Relaxed structures: V6MoFe

The crystal structure of V6MoFe was changed from P4/mmm to Cmmm or Pm-3. The composition was held, and the atoms and the lattice relaxed within each structure's symmetry.

V6MoFe (P4/mmm), relaxed in SCAN+rVV10 (VASP):
{"group": "P4/mmm", "cell": {"a": 4.161, "c": 5.955}, "sites": [["Fe", "1c", 0.5, 0.5, 0], ["Mo", "1b", 0, 0, 0.5], ["V", "1a", 0, 0, 0], ["V", "1d", 0.5, 0.5, 0.5], ["V", "4i", 0, 0.5, 0.2406]]}

V6MoFe (Cmmm), relaxed in PBEsol (GPAW):
{"group": "Cmmm", "cell": {"a": 5.897, "b": 8.4, "c": 4.141}, "sites": [["Fe", "2b", 0, 0.5, 0], ["Mo", "2a", 0, 0, 0], ["V", "4e", 0.25, 0.25, 0], ["V", "4h", 0.2452, 0.5, 0.5], ["V", "4j", 0, 0.2527, 0.5]]}

V6MoFe (Cmmm), relaxed in SCAN+rVV10 (VASP):
{"group": "Cmmm", "cell": {"a": 5.89, "b": 8.468, "c": 4.119}, "sites": [["Fe", "2b", 0, 0.5, 0], ["Mo", "2a", 0, 0, 0], ["V", "4e", 0.25, 0.25, 0], ["V", "4h", 0.2427, 0.5, 0.5], ["V", "4j", 0, 0.253, 0.5]]}

V6MoFe (Pm-3), relaxed in PBEsol (GPAW):
{"group": "Pm-3", "cell": {"a": 4.708}, "sites": [["Fe", "1b", 0.5, 0.5, 0.5], ["Mo", "1a", 0, 0, 0], ["V", "6f", 0, 0.5, 0.2564]]}

V6MoFe (Pm-3), relaxed in SCAN+rVV10 (VASP):
{"group": "Pm-3", "cell": {"a": 4.706}, "sites": [["Fe", "1b", 0.5, 0.5, 0.5], ["Mo", "1a", 0, 0, 0], ["V", "6f", 0, 0.5, 0.2555]]}
